WTiV2C4 (Pmm2)

This crystal was modelled from WTiMo2C4 (Pmm2; itself made from WMoC2 by substitution) by replacing Mo by V.

Structure relaxed by r2SCAN in our DFT code. Also run on that structure: the hybrid HSE06 (our DFT code). Relaxed separately: PBEsol (our DFT code) and the machine-learned potential SevenNet-0.

Computing times, on virtual CPUs of a shared AMD EPYC server
Method | k-points | One run
r2SCAN (our DFT code) | 12×12×4 | 86 s on 1 CPU
r2SCAN (GPAW) | 12×12×4 | not given
PBEsol (our DFT code) | 12×12×4 | 62 s on 1 CPU
SCAN+rVV10 (VASP) | 12×12×4 | not given
MS2 (VASP) | 12×12×4 | not given
HSE06 (our DFT code) | 10×10×3 | 98 s on 2 CPUs
SevenNet-0 | n/a | under 1 s on 1 CPU
One run is the wall time to compute the 8-atom cell from scratch, at fixed geometry with those k-points, plus any analysis of its bands, orbitals and charges, which differs between methods.

The formation energy's elemental references include diamond-cubic C. HSE06 tends to make a metal's bands too wide and its moments too large, so a GGA is often nearer to measurement. The density of states is a broadened average over interpolated bands, and can be 20% or more from the value at the Fermi level itself.

Property | r2SCAN | HSE06 | PBEsol | SevenNet-0
Formation energy (eV/atom) | −0.195 | n/a | −0.161 | −0.380
Volume per atom (Å³) | 9.91 | n/a | 9.71 | 9.85
Bulk modulus (GPa) | n/a | n/a | 300 | 308
Density of states at E_F (states/eV per atom) | 0.54 | 0.28 | 0.64 | n/a
Shear modulus (GPa) | n/a | n/a | 108 | 120
Debye temperature from elasticity (K) | n/a | n/a | 570 | 602
Highest phonon at Γ (cm⁻¹) | n/a | n/a | 650 | 626

It has no band gap in r2SCAN. It has none in HSE06 either.

At 0 K, PBEsol finds an imaginary vibration in a supercell of 320 atoms, which may only come from too few k-points.

{"space_group": "Pmm2 (No. 25)", "abc_angstrom": [2.722, 2.886, 10.09], "angles": [90, 90, 90], "sites": [["C", "1a", 0, 0, 0.5067], ["C", "1b", 0, 0.5, 0.2405], ["C", "1a", 0, 0, 0.002], ["C", "1b", 0, 0.5, 0.7476], ["Ti", "1c", 0.5, 0, 0.3334], ["V", "1d", 0.5, 0.5, 0.0802], ["V", "1d", 0.5, 0.5, 0.5886], ["W", "1c", 0.5, 0, 0.8343]]}